Relaxed structures: SrAu2Ga

In SrAu2Ga, one Au atom in 16 was replaced by Ag, Cd or Pt. All runs used one cell of 32 atoms, in which the atoms and the lattice relaxed.

SrAu2Ga (P63/mmc), relaxed in r2SCAN:
{"group": "P6_3/mmc", "cell": {"a": 4.524, "c": 10.634}, "sites": [["Au", "4f", "1/3", "2/3", 0.0589], ["Ga", "2a", 0, 0, 0], ["Sr", "2d", "1/3", "2/3", 0.75]]}

SrAu2Ga (P63/mmc), relaxed in HSE06:
{"group": "P6_3/mmc", "cell": {"a": 4.559, "c": 10.654}, "sites": [["Au", "4f", "1/3", "2/3", 0.5552], ["Ga", "2a", 0, 0, 0], ["Sr", "2c", "1/3", "2/3", 0.25]]}

Ag substituting for Au in SrAu2Ga (P63/mmc), 1 in 16, relaxed in r2SCAN:
{"group": "P3m1", "cell": {"a": 9.054, "c": 10.636}, "sites": [["Ag", "1a", 0, 0, 0.5576], ["Au", "1a", 0, 0, 0.9346], ["Au", "1c", "2/3", "1/3", 0.0578], ["Au", "1c", "2/3", "1/3", 0.441], ["Au", "3d", 0.0013, 0.5006, 0.559], ["Au", "3d", 0.1643, 0.3286, 0.4441], ["Au", "3d", 0.1661, 0.3322, 0.0594], ["Au", "3d", 0.5001, 0.0002, 0.9427], ["Ga", "1b", "1/3", "2/3", 0.0025], ["Ga", "1b", "1/3", "2/3", 0.5009], ["Ga", "3d", 0.3321, 0.166, 0.9999], ["Ga", "3d", 0.3371, 0.1686, 0.4947], ["Sr", "1a", 0, 0, 0.248], ["Sr", "1c", "2/3", "1/3", 0.7503], ["Sr", "3d", 0.0006, 0.5003, 0.2501], ["Sr", "3d", 0.1697, 0.3394, 0.7525]]}

Ag substituting for Au in SrAu2Ga (P63/mmc), 1 in 16, relaxed in PBEsol:
{"group": "P3m1", "cell": {"a": 9.01, "c": 10.431}, "sites": [["Ag", "1a", 0, 0, 0.5591], ["Au", "1a", 0, 0, 0.9341], ["Au", "1c", "2/3", "1/3", 0.0587], ["Au", "1c", "2/3", "1/3", 0.44], ["Au", "3d", 0.0008, 0.5004, 0.5597], ["Au", "3d", 0.1646, 0.3291, 0.4431], ["Au", "3d", 0.1662, 0.3324, 0.0603], ["Au", "3d", 0.5001, 0.0002, 0.9417], ["Ga", "1b", "1/3", "2/3", 0.0029], ["Ga", "1b", "1/3", "2/3", 0.5009], ["Ga", "3d", 0.3322, 0.1661, 0], ["Ga", "3d", 0.3362, 0.1681, 0.4951], ["Sr", "1a", 0, 0, 0.2482], ["Sr", "1c", "2/3", "1/3", 0.75], ["Sr", "3d", 0.0006, 0.5003, 0.2501], ["Sr", "3d", 0.1695, 0.339, 0.7521]]}

Ag substituting for Au in SrAu2Ga (P63/mmc), 1 in 16, relaxed in HSE06:
{"group": "P3m1", "cell": {"a": 9.12, "c": 10.672}, "sites": [["Ag", "1a", 0, 0, 0.5566], ["Au", "1a", 0, 0, 0.9393], ["Au", "1c", "2/3", "1/3", 0.0539], ["Au", "1c", "2/3", "1/3", 0.4443], ["Au", "3d", 0.0013, 0.5007, 0.5552], ["Au", "3d", 0.1644, 0.3288, 0.4474], ["Au", "3d", 0.1662, 0.3323, 0.0562], ["Au", "3d", 0.5, 0, 0.946], ["Ga", "1b", "1/3", "2/3", 0.0031], ["Ga", "1b", "1/3", "2/3", 0.5015], ["Ga", "3d", 0.3322, 0.1661, 0.9999], ["Ga", "3d", 0.3372, 0.1686, 0.4934], ["Sr", "1a", 0, 0, 0.2486], ["Sr", "1c", "2/3", "1/3", 0.7502], ["Sr", "3d", 0.0006, 0.5003, 0.2498], ["Sr", "3d", 0.1699, 0.3398, 0.7529]]}

Cd substituting for Au in SrAu2Ga (P63/mmc), 1 in 16, relaxed in r2SCAN:
{"group": "P3m1", "cell": {"a": 9.064, "c": 10.652}, "sites": [["Au", "1a", 0, 0, 0.9222], ["Au", "1c", "2/3", "1/3", 0.0584], ["Au", "1c", "2/3", "1/3", 0.4388], ["Au", "3d", 0.0025, 0.5012, 0.5573], ["Au", "3d", 0.162, 0.3239, 0.446], ["Au", "3d", 0.1652, 0.3303, 0.0597], ["Au", "3d", 0.5005, 0.0011, 0.9438], ["Cd", "1a", 0, 0, 0.5771], ["Ga", "1b", "1/3", "2/3", 0.0067], ["Ga", "1b", "1/3", "2/3", 0.4984], ["Ga", "3d", 0.3308, 0.1654, 0.0011], ["Ga", "3d", 0.3413, 0.1706, 0.4876], ["Sr", "1a", 0, 0, 0.2452], ["Sr", "1c", "2/3", "1/3", 0.7498], ["Sr", "3d", 0.0019, 0.501, 0.25], ["Sr", "3d", 0.1748, 0.3495, 0.7556]]}

Cd substituting for Au in SrAu2Ga (P63/mmc), 1 in 16, relaxed in PBEsol:
{"group": "P3m1", "cell": {"a": 9.018, "c": 10.443}, "sites": [["Au", "1a", 0, 0, 0.9166], ["Au", "1c", "2/3", "1/3", 0.0593], ["Au", "1c", "2/3", "1/3", 0.4373], ["Au", "3d", 0.0017, 0.5008, 0.5578], ["Au", "3d", 0.1619, 0.3238, 0.4458], ["Au", "3d", 0.1648, 0.3296, 0.0603], ["Au", "3d", 0.5007, 0.0013, 0.9437], ["Cd", "1a", 0, 0, 0.5848], ["Ga", "1b", "1/3", "2/3", 0.0082], ["Ga", "1b", "1/3", "2/3", 0.4981], ["Ga", "3d", 0.3299, 0.1649, 0.0002], ["Ga", "3d", 0.3402, 0.1701, 0.4867], ["Sr", "1a", 0, 0, 0.246], ["Sr", "1c", "2/3", "1/3", 0.7499], ["Sr", "3d", 0.0022, 0.5011, 0.25], ["Sr", "3d", 0.1762, 0.3523, 0.7555]]}

Cd substituting for Au in SrAu2Ga (P63/mmc), 1 in 16, relaxed in HSE06:
{"group": "P3m1", "cell": {"a": 9.123, "c": 10.715}, "sites": [["Au", "1a", 0, 0, 0.9316], ["Au", "1c", "2/3", "1/3", 0.055], ["Au", "1c", "2/3", "1/3", 0.442], ["Au", "3d", 0.0026, 0.5013, 0.5537], ["Au", "3d", 0.1622, 0.3245, 0.4489], ["Au", "3d", 0.1655, 0.3311, 0.0565], ["Au", "3d", 0.5004, 0.0008, 0.9468], ["Cd", "1a", 0, 0, 0.5731], ["Ga", "1b", "1/3", "2/3", 0.0059], ["Ga", "1b", "1/3", "2/3", 0.501], ["Ga", "3d", 0.3318, 0.1659, 0.0007], ["Ga", "3d", 0.3417, 0.1708, 0.4866], ["Sr", "1a", 0, 0, 0.2449], ["Sr", "1c", "2/3", "1/3", 0.7502], ["Sr", "3d", 0.0018, 0.5009, 0.2494], ["Sr", "3d", 0.1742, 0.3484, 0.7562]]}

Pt substituting for Au in SrAu2Ga (P63/mmc), 1 in 16, relaxed in r2SCAN:
{"group": "P3m1", "cell": {"a": 9.022, "c": 10.661}, "sites": [["Au", "1a", 0, 0, 0.9423], ["Au", "1c", "2/3", "1/3", 0.0587], ["Au", "1c", "2/3", "1/3", 0.4377], ["Au", "3d", 0.0009, 0.5004, 0.9398], ["Au", "3d", 0.1668, 0.3335, 0.0592], ["Au", "3d", 0.1691, 0.3382, 0.4432], ["Au", "3d", 0.5026, 0.0053, 0.5604], ["Ga", "1b", "1/3", "2/3", 0.4681], ["Ga", "1b", "1/3", "2/3", 0.9984], ["Ga", "3d", 0.3226, 0.1613, 0.5177], ["Ga", "3d", 0.3338, 0.1669, 0.0001], ["Pt", "1a", 0, 0, 0.54], ["Sr", "1a", 0, 0, 0.2476], ["Sr", "1c", "2/3", "1/3", 0.7511], ["Sr", "3d", 0.1637, 0.3274, 0.7499], ["Sr", "3d", 0.5007, 0.0015, 0.2484]]}

Pt substituting for Au in SrAu2Ga (P63/mmc), 1 in 16, relaxed in PBEsol:
{"group": "P3m1", "cell": {"a": 8.983, "c": 10.445}, "sites": [["Au", "1a", 0, 0, 0.9422], ["Au", "1c", "2/3", "1/3", 0.0596], ["Au", "1c", "2/3", "1/3", 0.4394], ["Au", "3d", 0.0008, 0.5004, 0.9389], ["Au", "3d", 0.1669, 0.3338, 0.0597], ["Au", "3d", 0.1686, 0.3372, 0.4415], ["Au", "3d", 0.5017, 0.0034, 0.5611], ["Ga", "1b", "1/3", "2/3", 0.4737], ["Ga", "1b", "1/3", "2/3", 0.9976], ["Ga", "3d", 0.3244, 0.1622, 0.5164], ["Ga", "3d", 0.334, 0.167, 0], ["Pt", "1a", 0, 0, 0.5414], ["Sr", "1a", 0, 0, 0.2478], ["Sr", "1c", "2/3", "1/3", 0.7506], ["Sr", "3d", 0.1634, 0.3269, 0.7493], ["Sr", "3d", 0.5007, 0.0013, 0.249]]}

Pt substituting for Au in SrAu2Ga (P63/mmc), 1 in 16, relaxed in HSE06:
{"group": "P3m1", "cell": {"a": 9.09, "c": 10.673}, "sites": [["Au", "1a", 0, 0, 0.946], ["Au", "1c", "2/3", "1/3", 0.0557], ["Au", "1c", "2/3", "1/3", 0.4401], ["Au", "3d", 0.0006, 0.5003, 0.9431], ["Au", "3d", 0.1668, 0.3336, 0.0557], ["Au", "3d", 0.1694, 0.3388, 0.4467], ["Au", "3d", 0.5031, 0.0062, 0.5573], ["Ga", "1b", "1/3", "2/3", 0.4655], ["Ga", "1b", "1/3", "2/3", 0.9977], ["Ga", "3d", 0.3209, 0.1604, 0.518], ["Ga", "3d", 0.334, 0.167, 0.0002], ["Pt", "1a", 0, 0, 0.5377], ["Sr", "1a", 0, 0, 0.2478], ["Sr", "1c", "2/3", "1/3", 0.7505], ["Sr", "3d", 0.1635, 0.3271, 0.7503], ["Sr", "3d", 0.5007, 0.0014, 0.2484]]}
